Crystal record: W2Co3Al (P4/mmm)

W2Co3Al was modelled from Ti2Co3Al (P4/mmm) by replacing Ti by W.

We optimised the atoms and lattice with plane-wave r2SCAN in VASP, keeping the symmetry. We then ran the hybrid HSE06 (VASP) and PBEsol+SOC (VASP) on the result. For comparison we relaxed it with PBEsol (VASP).

Computing times, on virtual CPUs of a shared Intel Xeon server
Method | k-points | One run
r2SCAN (VASP) | 13×13×4 | not given
r2SCAN (GPAW) | 13×13×4 | 1.7 min on 8 CPUs
PBEsol (VASP) | 13×13×4 | not given
PBEsol+SOC (VASP) | 13×13×4 | not given
TPSS (VASP) | 13×13×4 | not given
TM (VASP) | 13×13×4 | not given
HSE06 (VASP) | 12×12×4 | not given
One run is the wall time to compute the 6-atom cell from scratch, at fixed geometry with those k-points, plus any analysis of its bands, orbitals and charges, which differs between methods. HSE06 (VASP) takes its exact exchange from every second k-point along each axis.

The cell's proportions changed by 27% as it relaxed. The properties listed below are for a state with no moment on Co. HSE06 tends to make a metal's bands too wide and its moments too large, so a GGA is often nearer to measurement. The density of states is a broadened average over interpolated bands, and can be 20% or more from the value at the Fermi level itself. A review of the runs doubts the density of states from r2SCAN (VASP), as a missing or small moment may come from starting with too little spin, or none.

data_W2Co3Al
_symmetry_space_group_name_H-M 'P4/mmm'
_symmetry_Int_Tables_number 123
_cell_length_a 2.684
_cell_length_b 2.684
_cell_length_c 10.243
_cell_angle_alpha 90
_cell_angle_beta 90
_cell_angle_gamma 90
loop_
_atom_site_label
_atom_site_fract_x
_atom_site_fract_y
_atom_site_fract_z
Al1 0 0 0.5
W1 0 0 0.1778
Co1 0.5 0.5 0
Co2 0.5 0.5 0.3521

At 0 K, PBEsol finds no imaginary vibration at the zone centre.

Property | Method and value
Formation energy (eV/atom) | r2SCAN gives −0.070, PBEsol gives −0.210
Volume per atom (Å³) | r2SCAN gives 12.30, PBEsol gives 12.20
Density of states at E_F (states/eV per atom) | r2SCAN gives 0.41, HSE06 gives 0.21, PBEsol gives 0.50, PBEsol+SOC gives 0.51
Highest phonon at Γ (cm⁻¹) | PBEsol gives 371

It has no band gap in r2SCAN, and the states at the Fermi level are mainly Co d and W d. It has none in HSE06 either. r2SCAN-L in the program VASP has no result, as it failed a test of convergence. The force field EAM has no result, as it relaxes the crystal to another structure.